Relaxed structures: Ir

One point defect at a time was put into pure Ir: Ir vacancy; Ir interstitial; O interstitial. The perfect cell has 36 atoms. Its lattice was held, and the atoms relaxed.

A neutral Ir vacancy in Ir (P63/mmc), 36-atom cell, relaxed in PBE (VASP):
{"group": "P-6m2", "cell": {"a": 8.251, "c": 8.907}, "sites": [["Ir", "1b", 0, 0, 0.5], ["Ir", "1c", "1/3", "2/3", 0], ["Ir", "1d", "1/3", "2/3", 0.5], ["Ir", "1e", "2/3", "1/3", 0], ["Ir", "1f", "2/3", "1/3", 0.5], ["Ir", "6l", 0.0006, 0.3297, 0], ["Ir", "6m", 0, 0.3327, 0.5], ["Ir", "6n", 0.2175, 0.1088, 0.2452], ["Ir", "6n", 0.221, 0.4419, 0.248], ["Ir", "6n", 0.5559, 0.1118, 0.2488]]}

A neutral Ir interstitial in Ir (P63/mmc), 36-atom cell, relaxed in PBE (VASP):
37
Lattice="8.2511 0 0 -4.1256 7.1457 0 0 0 8.9067" pbc="T T T"
Ir 3.941 4.032 0.944
Ir -1.36 3.988 1.018
Ir 5.602 1.53 1.114
Ir 1.307 4.01 1.114
Ir 2.722 6.315 1.058
Ir -2.788 6.375 1.112
Ir 0.017 1.631 1.168
Ir -0.008 6.328 1.209
Ir 2.601 1.719 1.282
Ir 5.29 3.325 2.924
Ir 7.035 0.611 3.235
Ir 4.16 0.856 3.29
Ir -1.503 5.445 3.268
Ir 4.093 5.515 3.289
Ir 1.394 5.553 3.328
Ir 1.435 0.767 3.39
Ir -0.054 3.169 3.368
Ir 2.692 3.223 3.401
Ir 6.083 2.201 4.798
Ir -0.143 6.234 5.292
Ir 2.86 6.257 5.532
Ir 0.137 1.542 5.601
Ir 2.824 1.583 5.561
Ir 4.168 3.909 5.57
Ir 1.329 3.997 5.567
Ir -2.739 6.346 5.567
Ir -1.345 4.151 5.839
Ir 5.255 0.773 6.34
Ir 2.682 3.203 7.732
Ir 4.179 5.518 7.743
Ir 1.397 0.845 7.841
Ir 5.465 3.114 7.843
Ir 0.014 3.164 7.804
Ir 1.355 5.607 7.767
Ir 7.114 0.749 7.898
Ir -1.341 5.724 7.864
Ir 3.891 0.902 8.215

A neutral O interstitial in Ir (P63/mmc), 36-atom cell, relaxed in PBE (VASP):
{"group": "P3m1", "cell": {"a": 8.251, "c": 8.907}, "sites": [["Ir", "1a", 0, 0, 0.3718], ["Ir", "1a", 0, 0, 0.8715], ["Ir", "1b", "1/3", "2/3", 0.373], ["Ir", "1b", "1/3", "2/3", 0.9172], ["Ir", "1c", "2/3", "1/3", 0.3731], ["Ir", "1c", "2/3", "1/3", 0.8718], ["Ir", "3d", 0.2078, 0.4156, 0.611], ["Ir", "3d", 0.2162, 0.4324, 0.1319], ["Ir", "3d", 0.2221, 0.1111, 0.1221], ["Ir", "3d", 0.2233, 0.1116, 0.621], ["Ir", "3d", 0.5546, 0.1093, 0.624], ["Ir", "3d", 0.5555, 0.1109, 0.1201], ["Ir", "6e", 0.002, 0.3342, 0.8729], ["Ir", "6e", 0.3384, 0.0065, 0.3698], ["O", "1b", "1/3", "2/3", 0.7004]]}
